Hexagonal Au2MgInSn from first principles

This crystal was modelled from Au2CdInSn (P-6m2; itself made from Au2InGa2 by substitution) by replacing Cd by Mg.

How was it computed?
PBEsol: plane-wave DFT (ABINIT), gave the structure
MACE-MPA-0: machine-learned potential, relaxed for itself

Computing times, on virtual CPUs of a shared server
Method | k-points | One run
PBEsol (ABINIT) | 9×9×3 | 11 min on 16 CPUs
SCAN (VASP) | 9×9×3 | not given
MACE-MPA-0 | n/a | under 1 s on 1 CPU
One run is the wall time to compute the 10-atom cell from scratch, at fixed geometry with those k-points, plus any analysis of its bands, orbitals and charges, which differs between methods.

The density of states is a broadened average over interpolated bands, and can be 20% or more from the value at the Fermi level itself.

What does the calculation predict?
Property | PBEsol | MACE-MPA-0
Formation energy (eV/atom) | −0.349 | −0.334
Volume per atom (Å³) | 22.02 | 23.42
Bulk modulus (GPa) | n/a | 60
Density of states at E_F (states/eV per atom) | 0.35 | n/a

It has no band gap in PBEsol.

What is known of its stability?
At 0 K, MACE-MPA-0 finds no imaginary vibration in a supercell of 40 atoms.

Where are the atoms?
Hexagonal, P-6m2 (No. 187), with a = 4.401 Å, c = 13.131 Å
Mg 2i (2/3, 1/3, 0.1750)
In 1b (0, 0, 1/2), 1a (0, 0, 0)
Sn 2h (1/3, 2/3, 0.3127)
Au 2i (2/3, 1/3, 0.3915), 2h (1/3, 2/3, 0.1049)